Nb2Mo2S7Se (P3m1)

Nb2Mo2S7Se was built from W2Mo2S7Se (P3m1; itself made from WS2 by substitution) by replacing W by Nb.

How was it computed?
The geometry is from PBE+D3(BJ) (GPAW, 500 eV cutoff) under symmetry constraints.

Computing times, on virtual CPUs of a shared server
Method | k-points | One run
PBE+D3(BJ) (GPAW) | 12×12×2 | 3.3 min on 8 CPUs
One run is the wall time to compute the 12-atom cell from scratch, at fixed geometry with those k-points, plus any analysis of its bands, orbitals and charges, which differs between methods.

The density of states is a broadened average over interpolated bands, and can be 20% or more from the value at the Fermi level itself. The formation energy's elemental references include the S8 molecule.

What does the calculation predict?
Property | PBE+D3(BJ)
Formation energy (eV/atom) | −1.038
Volume per atom (Å³) | 18.22
Density of states within 0.4 eV of E_F (states/eV per atom) | 0.37

It has no band gap in PBE+D3(BJ), and the states at the Fermi level are mainly Nb d and S p.

Where are the atoms?
The crystal is trigonal (P3m1). Its primitive cell in extended XYZ format, in Å:
12
Lattice="-1.6183 2.803 0 -1.6183 -2.803 0 0 0 24.0956" pbc="T T T"
S -1.618 0.934 7.54
S -1.618 0.934 10.61
S 0 0 4.703
S -1.618 0.934 19.469
S 0 0 13.454
S -1.618 0.934 22.54
S 0 0 16.627
Se 0 0 1.371
Mo 0 0 9.075
Mo 0 0 21.004
Nb -1.618 0.934 3.14
Nb -1.618 0.934 15.04